Computed properties of Au3Pd2 (I4/mmm)

Au3Pd2 was derived from Au3Ag2 (I4/mmm) by replacing Ag by Pd.

Structure relaxed by r2SCAN in our DFT code. Also run on that structure: LDA (VASP). Relaxed separately: PBEsol (our DFT code) and the machine-learned potential PET-OMAD-S.

Computing times, on virtual CPUs of a shared Intel Xeon server
Method | k-points | One run
r2SCAN (our DFT code) | 13×13×13 | 2.6 min on 1 CPU
PBEsol (our DFT code) | 13×13×13 | 97 s on 1 CPU
LDA (VASP) | 13×13×13 | not given
mBEEF (VASP) | 13×13×13 | not given
r2SCAN+SOC (our DFT code) | 13×13×13 | 3.3 min on 2 CPUs
PET-OMAD-S | n/a | under 1 s on 1 CPU
One run is the wall time to compute the 5-atom cell from scratch, at fixed geometry with those k-points, plus any analysis of its bands, orbitals and charges, which differs between methods.

The density of states is a broadened average over interpolated bands, and can be 20% or more from the value at the Fermi level itself.

Property | Method and value
Formation energy (eV/atom) | r2SCAN gives −0.098, PBEsol gives −0.081, PET-OMAD-S gives −0.080
Volume per atom (Å³) | r2SCAN gives 16.41, PBEsol gives 15.95, PET-OMAD-S gives 15.92
Bulk modulus (GPa) | PBEsol gives 188, PET-OMAD-S gives 175
Density of states at E_F (states/eV per atom) | r2SCAN gives 0.42, PBEsol gives 0.47, LDA gives 0.49
Shear modulus (GPa) | PBEsol gives 45, PET-OMAD-S gives 37
Debye temperature from elasticity (K) | PBEsol gives 218, PET-OMAD-S gives 199
Highest phonon at Γ (cm⁻¹) | r2SCAN gives 179, PBEsol gives 189, PET-OMAD-S gives 188

It has no band gap in r2SCAN.

At 0 K, r2SCAN finds no imaginary vibration at the zone centre.

data_Au3Pd2
_symmetry_space_group_name_H-M 'I4/mmm'
_symmetry_Int_Tables_number 139
_cell_length_a 2.866
_cell_length_b 2.866
_cell_length_c 19.983
_cell_angle_alpha 90
_cell_angle_beta 90
_cell_angle_gamma 90
loop_
_atom_site_label
_atom_site_fract_x
_atom_site_fract_y
_atom_site_fract_z
Pd1 0 0 0.4011
Au1 0 0 0
Au2 0 0 0.1972